Relaxed structures from a DFT study of 2H-MoTe2 (P63/mmc) with Nb on 12.5% of the Mo sites (1.6×10²¹ cm⁻³); bulk layered crystal, periodic array of neutral dopants, at the undoped r2SCAN+rVV10 lattice

They can include metastable forms, forms that only their symmetry keeps from distorting, and reference structures, such as a clean host or a free molecule. Many lattices were held, and may come from another functional.

A doped cell at another concentration (23 Mo, 1 Nb and 48 Te atoms), relaxed in r2SCAN+rVV10 on the undoped crystal's lattice:
72
Lattice="0 12.2706 0 -10.6266 6.1353 0 0 0 14.1809" pbc="T T T"
Te -8.813 7.132 1.727
Te -5.294 7.145 1.746
Te -1.763 7.166 1.746
Te -3.547 10.213 1.746
Te -10.62 10.26 1.725
Te -8.849 13.3 1.746
Te -5.318 13.28 1.745
Te -1.798 13.267 1.725
Te -7.065 16.348 1.746
Te -3.524 4.078 1.756
Te -7.089 10.213 1.757
Te -10.619 16.368 1.756
Mo -8.825 5.095 3.545
Mo -5.297 5.103 3.544
Mo -1.762 5.133 3.544
Nb -10.619 8.175 3.546
Mo -7.055 8.16 3.545
Mo -3.535 8.175 3.544
Mo -5.315 11.238 3.544
Mo -1.786 11.231 3.545
Mo -8.851 11.266 3.545
Mo -10.62 14.32 3.544
Mo -7.077 14.309 3.543
Mo -3.557 14.295 3.543
Te -3.524 4.077 5.331
Te -5.294 7.144 5.343
Te -1.764 7.166 5.343
Te -7.088 10.213 5.332
Te -3.547 10.213 5.342
Te -8.849 13.301 5.342
Te -5.318 13.28 5.342
Te -7.064 16.347 5.342
Te -10.619 16.368 5.333
Te -8.813 7.131 5.364
Te -10.62 10.261 5.364
Te -1.8 13.268 5.364
Te -3.543 2.045 8.837
Te 0 2.045 8.835
Te -8.856 5.112 8.837
Te -5.313 5.113 8.835
Te -1.771 5.113 8.837
Te -7.084 8.181 8.838
Te -3.542 8.181 8.838
Te 0 8.181 8.835
Te -8.855 11.249 8.837
Te -5.314 11.248 8.835
Te -1.771 11.248 8.838
Te -7.084 14.316 8.838
Mo -1.771 1.023 10.633
Mo -7.083 4.091 10.634
Mo -3.543 4.091 10.633
Mo 0 4.09 10.634
Mo -8.856 7.158 10.634
Mo -5.313 7.157 10.634
Mo -1.77 7.159 10.633
Mo -7.083 10.226 10.634
Mo -3.543 10.226 10.634
Mo 0 10.224 10.634
Mo -8.857 13.294 10.634
Mo -5.314 13.292 10.633
Te -3.543 2.045 12.43
Te 0 2.045 12.432
Te -8.855 5.113 12.43
Te -5.313 5.112 12.432
Te -1.772 5.113 12.43
Te -7.084 8.181 12.43
Te -3.542 8.181 12.43
Te 0 8.181 12.432
Te -8.855 11.249 12.43
Te -5.314 11.248 12.432
Te -1.771 11.248 12.43
Te -7.084 14.316 12.43

A doped cell (Mo7NbTe16, net moment 0.1 μB), relaxed in r2SCAN+rVV10 on the undoped crystal's lattice:
{"group": "P-6m2", "cell": {"a": 7.084, "c": 14.181}, "sites": [["Mo", "1f", "2/3", "1/3", 0.5], ["Mo", "3j", 0.004, 0.502, 0], ["Mo", "3k", 0.1667, 0.3334, 0.5], ["Nb", "1a", 0, 0, 0], ["Te", "2g", 0, 0, 0.3733], ["Te", "2i", "2/3", "1/3", 0.1249], ["Te", "6n", 0.1686, 0.3372, 0.129], ["Te", "6n", 0.5, 0, 0.3733]]}
